Relaxed structures: RuCoNi

In RuCoNi, every Ni atom was replaced by Rh or Ir. Each began in the structure of RuCoNi, and the atoms and the lattice relaxed within its symmetry.

RuCoRh (I4mm), held on the lattice of RuCoNi, spin-polarized, relaxed in PBEsol (VASP):
{"group": "I4mm", "cell": {"a": 2.552, "c": 10.462}, "sites": [["Co", "2a", 0, 0, 0.664], ["Rh", "2a", 0, 0, 0.3296], ["Ru", "2a", 0, 0, 0.0064]]}
